Relaxed structures: Ca4PAsI2

Films of Ca4PAsI2 with (010) faces were cut to different thicknesses. Each has the bulk's composition, and bare surfaces. Indices refer to the conventional cell of the ordered crystal (C2/m). On the hexagonal axes of the simpler crystal in which P and As aren't told apart, (010) is of the type {11-20}. The in-plane lattice was held at the bulk's, and all atoms relaxed.

The (010) surface of Ca4PAsI2 (C2/m), 4.4 Å film, relaxed in PBE (VASP):
16
Lattice="7.5476 0 0 -2.5158 14.993 0 0 0 15.1777" pbc="T T F"
I 5.051 3.725 6.25
I -0.019 11.268 6.25
As 2.516 7.496 6.455
P 0 0 6.696
Ca 2.268 1.543 6.949
Ca 0.19 5.909 6.852
Ca 4.842 9.084 6.852
Ca 2.764 13.45 6.949
Ca 4.022 5.954 8.228
Ca 1.01 9.039 8.228
Ca 6.1 1.588 8.326
Ca -1.068 13.405 8.326
P -1.258 7.496 8.482
As 3.774 0 8.722
I 1.239 3.772 8.927
I 3.793 11.221 8.927

The (010) surface of Ca4PAsI2 (C2/m), 6.5 Å film, relaxed in PBE (VASP):
24
Lattice="7.5476 0 0 -2.5158 14.993 0 0 0 17.3553" pbc="T T F"
I 5.148 3.788 6.455
As 2.516 7.496 6.475
I -0.117 11.205 6.455
P 0 0 6.575
Ca 2.266 1.41 6.672
Ca 0.144 6.055 6.714
Ca 4.888 8.938 6.714
Ca 2.766 13.583 6.672
As 3.774 0 8.678
Ca 6.33 1.527 8.678
I 1.331 3.744 8.678
Ca 3.81 5.993 8.678
P -1.258 7.496 8.678
Ca 1.222 9 8.678
I 3.7 11.249 8.678
Ca -1.298 13.466 8.678
Ca 0.144 6.055 10.642
Ca 4.888 8.938 10.642
Ca 2.266 1.41 10.683
Ca 2.766 13.583 10.683
P 0 0 10.78
I 5.148 3.788 10.9
As 2.516 7.496 10.881
I -0.117 11.205 10.9

The (010) surface of Ca4PAsI2 (C2/m), 8.7 Å film, relaxed in PBE (VASP):
32
Lattice="7.5476 0 0 -2.5158 14.993 0 0 0 19.533" pbc="T T F"
As 2.516 7.496 6.43
I 5.094 3.756 6.49
I -0.062 11.236 6.49
P 0 0 6.572
Ca 2.291 1.455 6.74
Ca 2.741 13.538 6.74
Ca 0.133 6.011 6.776
Ca 4.899 8.982 6.776
Ca 3.821 6.037 8.531
Ca 1.211 8.956 8.531
Ca 6.314 1.459 8.584
Ca -1.282 13.534 8.584
As 3.774 0 8.677
I 1.277 3.745 8.707
P -1.258 7.496 8.661
I 3.755 11.248 8.707
I 5.013 3.752 10.826
I 0.019 11.241 10.826
P 0 0 10.872
Ca -0.024 6.037 10.949
As 2.516 7.496 10.856
Ca 5.056 8.956 10.949
Ca 2.469 1.46 11.002
Ca 2.563 13.533 11.002
Ca 6.157 1.485 12.757
Ca 3.999 6.041 12.793
Ca 1.033 8.952 12.793
Ca -1.125 13.508 12.757
I 1.196 3.74 13.043
P -1.258 7.496 12.961
I 3.836 11.253 13.043
As 3.774 0 13.103

The (010) surface of Ca4PAsI2 (C2/m), 10.9 Å film, relaxed in PBE (VASP):
40
Lattice="7.5476 0 0 -2.5158 14.993 0 0 0 21.7106" pbc="T T F"
As 2.516 7.496 6.441
I 5.121 3.773 6.476
I -0.089 11.22 6.476
P 0 0 6.574
Ca 2.267 1.457 6.701
Ca 2.764 13.536 6.701
Ca 0.145 6.016 6.76
Ca 4.887 8.977 6.76
As 3.774 0 8.622
Ca 6.332 1.48 8.625
Ca 3.802 6.021 8.582
Ca 1.229 8.972 8.582
Ca -1.3 13.513 8.625
I 1.293 3.744 8.722
P -1.258 7.496 8.656
I 3.739 11.249 8.722
P 0 0 10.855
Ca 2.456 1.373 10.855
I 5.057 3.752 10.855
Ca -0.024 6.127 10.855
As 2.516 7.496 10.855
Ca 5.055 8.866 10.855
I -0.025 11.241 10.855
Ca 2.576 13.62 10.855
I 1.293 3.744 12.989
I 3.739 11.249 12.989
As 3.774 0 13.088
Ca 6.332 1.48 13.086
Ca 3.802 6.021 13.128
P -1.258 7.496 13.054
Ca 1.229 8.972 13.128
Ca -1.3 13.513 13.086
Ca 2.267 1.457 15.01
Ca 0.145 6.016 14.951
Ca 4.887 8.977 14.951
Ca 2.764 13.536 15.01
P 0 0 15.136
I 5.121 3.773 15.234
I -0.089 11.22 15.234
As 2.516 7.496 15.269
